Crystal record: MoAu3 (P63/mmc)

This crystal was built from MoIr3 (P63/mmc) by replacing Ir by Au.

How was it computed?
We optimised the atoms and lattice with plane-wave r2SCAN in our DFT code, keeping the symmetry. We then ran the hybrid HSE06 (our DFT code) and the hybrid HSEsol+SOC (our DFT code) on the result. For comparison we relaxed it with PBEsol (our DFT code).

Computing times, on virtual CPUs of a shared AMD EPYC server
Method | k-points | One run
r2SCAN (our DFT code) | 8×8×9 | 48 s on 1 CPU
PBEsol (our DFT code) | 8×8×9 | 32 s on 1 CPU
TPSS (Quantum ESPRESSO) | 8×8×9 | not given
rMS-RPBEl (VASP) | 8×8×9 | not given
HSE06 (our DFT code) | 7×7×7 | 37 s on 8 CPUs
HSEsol+SOC (our DFT code) | 7×7×7 | 3.5 min on 16 CPUs
One run is the wall time to compute the 8-atom cell from scratch, at fixed geometry with those k-points, plus any analysis of its bands, orbitals and charges, which differs between methods.

HSE06 tends to make a metal's bands too wide and its moments too large, so a GGA is often nearer to measurement. HSEsol+SOC tends to make a metal's bands too wide and its moments too large, so a GGA is often nearer to measurement. HSEsol is HSE06's screened hybrid on PBEsol in place of PBE. The density of states is a broadened average over interpolated bands, and can be 20% or more from the value at the Fermi level itself.

Where are the atoms?
{"space_group": "P63/mmc (No. 194)", "abc_angstrom": [5.897, 5.897, 4.537], "angles": [90, 90, 120], "sites": [["Mo", "2d", 0.6667, 0.3333, 0.25], ["Au", "6h", 0.1706, 0.3413, 0.25]]}

What is known of its stability?
At 0 K, PBEsol finds it unstable, with imaginary vibration at the zone centre (down to 26i cm⁻¹). In r2SCAN it is unstable against its elements.

What does the calculation predict?
Property | Method and value
Formation energy (eV/atom) | r2SCAN gives 0.403, PBEsol gives 0.346
Volume per atom (Å³) | r2SCAN gives 17.08, PBEsol gives 16.66
Bulk modulus (GPa) | PBEsol gives 198
Density of states at E_F (states/eV per atom) | r2SCAN gives 0.93, HSE06 gives 0.55, PBEsol gives 1.02, HSEsol+SOC gives 0.60
Shear modulus (GPa) | PBEsol gives 50
Debye temperature from elasticity (K) | PBEsol gives 224
Highest phonon at Γ (cm⁻¹) | PBEsol gives 200

It has no band gap in r2SCAN, and the states at the Fermi level are mainly Mo d. It has none in HSE06 or HSEsol+SOC either.